Tetragonal MgPbSe2 from first principles

This crystal was derived from MgHgSe2 (I-42d) by replacing Hg by Pb.

Method
HSE06: hybrid DFT (our DFT code), gave the structure
r2SCAN: meta-GGA DFT (our DFT code), relaxed for itself
PET-OMAD-S: machine-learned potential, relaxed for itself
SCAN: meta-GGA DFT (VASP), at the HSE06 geometry

Computing times, on virtual CPUs of a shared Intel Xeon server
Method | k-points | One run
HSE06 (our DFT code) | 6×6×6 | 75 s on 8 CPUs
HSE06 (VASP) | 3×3×3 | not given
r2SCAN (our DFT code) | 6×6×6 | 1.7 min on 1 CPU
SCAN (VASP) | 6×6×6 | not given
r2SCANh (VASP) | 3×3×3 | not given
PET-OMAD-S | n/a | under 1 s on 1 CPU
One run is the wall time to compute the 8-atom cell from scratch, at fixed geometry with those k-points, plus any analysis of its bands, orbitals and charges, which differs between methods. Semilocal runs correct the energies, forces and stresses of HSE06 (VASP) and r2SCANh (VASP) for a coarse k-mesh, and a single run's time leaves them out.

A machine-learned potential finds that this structure, once disturbed, distorts and gains at least 40 meV per atom. Spin-orbit coupling is left out of the properties listed below, though the crystal holds Pb.

Structure
data_MgPbSe2
_symmetry_space_group_name_H-M 'I-42d'
_symmetry_Int_Tables_number 122
_cell_length_a 6.5
_cell_length_b 6.5
_cell_length_c 12.312
_cell_angle_alpha 90
_cell_angle_beta 90
_cell_angle_gamma 90
loop_
_atom_site_label
_atom_site_fract_x
_atom_site_fract_y
_atom_site_fract_z
Mg1 0 0 0
Se1 0.25 0.2997 0.375
Pb1 0 0 0.5

Mg has 4 Se at 2.59 Å; Pb has 4 Se at 2.97 Å.

Properties
Property | HSE06 | r2SCAN | PET-OMAD-S | SCAN
Band gap (eV) | 1.64 | 1.30 | n/a | 1.26
Formation energy (eV/atom) | −0.872 | −0.926 | −0.724 | n/a
Volume per atom (Å³) | 32.52 | 32.31 | 31.94 | n/a
Harmonic-mean electron mass (m_e) | n/a | 0.471 | n/a | 0.472
Harmonic-mean hole mass (m_e) | n/a | 0.70 | n/a | 0.71
Highest TO phonon at Γ (cm⁻¹) | n/a | n/a | 260 | n/a

In HSE06 the gap is indirect; the conduction edge is mainly Pb p. TM in the program VASP has no result, as it relaxes the crystal to another structure.

Stability
At 0 K, local-orbital LDA in the program SIESTA finds it unstable against strain.